Relaxed structures: PtCuSn2

In PtCuSn2, every Cu atom was replaced by Ni, Pd, Ag or Au. Each began in the structure of PtCuSn2, and the atoms and the lattice relaxed within its symmetry.

PtCuSn2 (P-3m1), relaxed in PBE:
{"group": "P-3m1", "cell": {"a": 4.195, "c": 5.297}, "sites": [["Cu", "1b", 0, 0, 0.5], ["Pt", "1a", 0, 0, 0], ["Sn", "2d", "1/3", "2/3", 0.2505]]}

PtAgSn2 (P-3m1), held on the lattice of PtCuSn2, relaxed in PBE:
{"group": "P-3m1", "cell": {"a": 4.195, "c": 5.296}, "sites": [["Ag", "1b", 0, 0, 0.5], ["Pt", "1a", 0, 0, 0], ["Sn", "2d", "1/3", "2/3", 0.2295]]}
